Relaxed structures: SeO2

Hydrostatic pressure was applied to SeO2. The atoms and the lattice relaxed at each pressure.

SeO2 (P212121), at 1 GPa, relaxed in HSE06+D3 (VASP):
{"group": "P2_12_12_1", "cell": {"a": 4.275, "b": 5.068, "c": 7.969}, "sites": [["O", "4a", 0.1836, 0.203, 0.2174], ["O", "4a", 0.2315, 0.6432, 0.0341], ["Se", "4a", 0.1585, 0.0732, 0.4024]]}

SeO2 (P212121), at 1 GPa, relaxed in rev-vdW-DF2 (VASP):
{"group": "P2_12_12_1", "cell": {"a": 4.227, "b": 4.992, "c": 7.913}, "sites": [["O", "4a", 0.1917, 0.1953, 0.2088], ["O", "4a", 0.2363, 0.6346, 0.0344], ["Se", "4a", 0.1669, 0.06, 0.3998]]}

SeO2 (P212121), at 1 GPa, relaxed in r2SCAN+D3(BJ) (VASP):
{"group": "P2_12_12_1", "cell": {"a": 4.24, "b": 4.9, "c": 7.974}, "sites": [["O", "4a", 0.1955, 0.196, 0.2153], ["O", "4a", 0.2254, 0.6364, 0.0331], ["Se", "4a", 0.1701, 0.0617, 0.4021]]}

SeO2 (P212121), at 2 GPa, relaxed in HSE06+D3 (VASP):
{"group": "P2_12_12_1", "cell": {"a": 4.231, "b": 4.951, "c": 7.928}, "sites": [["O", "4a", 0.1876, 0.2002, 0.2163], ["O", "4a", 0.2313, 0.6401, 0.0335], ["Se", "4a", 0.1618, 0.0671, 0.4025]]}

SeO2 (P212121), at 2 GPa, relaxed in rev-vdW-DF2 (VASP):
{"group": "P2_12_12_1", "cell": {"a": 4.186, "b": 4.895, "c": 7.888}, "sites": [["O", "4a", 0.1955, 0.1933, 0.2083], ["O", "4a", 0.2357, 0.6319, 0.0335], ["Se", "4a", 0.1706, 0.0544, 0.3999]]}

SeO2 (P212121), at 2 GPa, relaxed in r2SCAN+D3(BJ) (VASP):
{"group": "P2_12_12_1", "cell": {"a": 4.203, "b": 4.815, "c": 7.944}, "sites": [["O", "4a", 0.1983, 0.194, 0.2145], ["O", "4a", 0.2258, 0.634, 0.0325], ["Se", "4a", 0.1724, 0.0568, 0.4022]]}

SeO2 (P212121), at 3 GPa, relaxed in HSE06+D3 (VASP):
{"group": "P2_12_12_1", "cell": {"a": 4.195, "b": 4.863, "c": 7.897}, "sites": [["O", "4a", 0.1908, 0.198, 0.2156], ["O", "4a", 0.2314, 0.6378, 0.033], ["Se", "4a", 0.1644, 0.0621, 0.4026]]}

SeO2 (P212121), at 3 GPa, relaxed in rev-vdW-DF2 (VASP):
{"group": "P2_12_12_1", "cell": {"a": 4.151, "b": 4.819, "c": 7.866}, "sites": [["O", "4a", 0.1985, 0.1916, 0.2079], ["O", "4a", 0.2357, 0.6298, 0.0328], ["Se", "4a", 0.1734, 0.0498, 0.4001]]}

SeO2 (P212121), at 3 GPa, relaxed in r2SCAN+D3(BJ) (VASP):
{"group": "P2_12_12_1", "cell": {"a": 4.17, "b": 4.748, "c": 7.917}, "sites": [["O", "4a", 0.2007, 0.1924, 0.2139], ["O", "4a", 0.2264, 0.6322, 0.0321], ["Se", "4a", 0.1743, 0.0527, 0.4022]]}
